Relaxed structures: MgCN2

The amount of Pb in MgCN2 was varied, by putting it in place of one Mg atom in cells of 32 and 16 atoms. In each cell the atoms and the lattice relaxed.

MgCN2 (R-3m), relaxed in r2SCAN+SOC:
{"group": "R-3m", "cell": {"a": 3.264, "c": 14.125}, "sites": [["C", "3b", 0, 0, 0.5], ["Mg", "3a", 0, 0, 0], ["N", "6c", 0, 0, 0.4134]]}

Pb substituting for Mg in MgCN2 (R-3m), 12.5% Pb, relaxed in HSE06:
{"group": "R-3m", "cell": {"a": 6.75, "c": 28.437}, "sites": [["C", "6c", 0, 0, 0.2497], ["C", "18h", 0.0192, 0.5096, 0.2481], ["Mg", "3b", 0, 0, 0.5], ["Mg", "9d", 0, 0.5, 0.5], ["Mg", "9e", 0, 0.5, 0], ["N", "6c", 0, 0, 0.2067], ["N", "6c", 0, 0, 0.2927], ["N", "18h", 0.0008, 0.5004, 0.7947], ["N", "18h", 0.039, 0.5195, 0.2907], ["Pb", "3a", 0, 0, 0]]}

Pb substituting for Mg in MgCN2 (R-3m), 12.5% Pb, relaxed in PBEsol:
{"group": "R-3m", "cell": {"a": 6.708, "c": 28.554}, "sites": [["C", "6c", 0, 0, 0.2498], ["C", "18h", 0.019, 0.5095, 0.248], ["Mg", "3b", 0, 0, 0.5], ["Mg", "9d", 0, 0.5, 0.5], ["Mg", "9e", 0, 0.5, 0], ["N", "6c", 0, 0, 0.2067], ["N", "6c", 0, 0, 0.293], ["N", "18h", 0.0013, 0.5006, 0.795], ["N", "18h", 0.039, 0.5195, 0.2909], ["Pb", "3a", 0, 0, 0]]}

Pb substituting for Mg in MgCN2 (R-3m), 12.5% Pb, relaxed in r2SCAN:
{"group": "R-3m", "cell": {"a": 6.724, "c": 28.517}, "sites": [["C", "6c", 0, 0, 0.2498], ["C", "18h", 0.019, 0.5095, 0.248], ["Mg", "3b", 0, 0, 0.5], ["Mg", "9d", 0, 0.5, 0.5], ["Mg", "9e", 0, 0.5, 0], ["N", "6c", 0, 0, 0.2068], ["N", "6c", 0, 0, 0.2928], ["N", "18h", 0.0011, 0.5006, 0.7948], ["N", "18h", 0.0394, 0.5197, 0.2907], ["Pb", "3a", 0, 0, 0]]}

Pb substituting for Mg in MgCN2 (R-3m), 12.5% Pb, relaxed in r2SCAN+SOC:
{"group": "R-3m", "cell": {"a": 6.722, "c": 28.519}, "sites": [["C", "6c", 0, 0, 0.2498], ["C", "18h", 0.0189, 0.5095, 0.248], ["Mg", "3b", 0, 0, 0.5], ["Mg", "9d", 0, 0.5, 0.5], ["Mg", "9e", 0, 0.5, 0], ["N", "6c", 0, 0, 0.2068], ["N", "6c", 0, 0, 0.2928], ["N", "18h", 0.0012, 0.5006, 0.7948], ["N", "18h", 0.0396, 0.5198, 0.2907], ["Pb", "3a", 0, 0, 0]]}

Pb substituting for Mg in MgCN2 (R-3m), 25% Pb, relaxed in HSE06:
{"group": "R-3m", "cell": {"a": 6.943, "c": 14.28}, "sites": [["C", "3b", 0, 0, 0.5], ["C", "9d", 0, 0.5, 0.5], ["Mg", "9e", 0, 0.5, 0], ["N", "6c", 0, 0, 0.4142], ["N", "18h", 0.0392, 0.5196, 0.416], ["Pb", "3a", 0, 0, 0]]}

Pb substituting for Mg in MgCN2 (R-3m), 25% Pb, relaxed in PBEsol:
{"group": "R-3m", "cell": {"a": 6.887, "c": 14.344}, "sites": [["C", "3b", 0, 0, 0.5], ["C", "9d", 0, 0.5, 0.5], ["Mg", "9e", 0, 0.5, 0], ["N", "6c", 0, 0, 0.4139], ["N", "18h", 0.0398, 0.5199, 0.4157], ["Pb", "3a", 0, 0, 0]]}

Pb substituting for Mg in MgCN2 (R-3m), 25% Pb, relaxed in r2SCAN:
{"group": "R-3m", "cell": {"a": 6.915, "c": 14.32}, "sites": [["C", "3b", 0, 0, 0.5], ["C", "9d", 0, 0.5, 0.5], ["Mg", "9e", 0, 0.5, 0], ["N", "6c", 0, 0, 0.4142], ["N", "18h", 0.0401, 0.52, 0.416], ["Pb", "3a", 0, 0, 0]]}

Pb substituting for Mg in MgCN2 (R-3m), 25% Pb, relaxed in r2SCAN+SOC:
{"group": "R-3m", "cell": {"a": 6.912, "c": 14.323}, "sites": [["C", "3b", 0, 0, 0.5], ["C", "9d", 0, 0.5, 0.5], ["Mg", "9e", 0, 0.5, 0], ["N", "6c", 0, 0, 0.4142], ["N", "18h", 0.0403, 0.5201, 0.4161], ["Pb", "3a", 0, 0, 0]]}
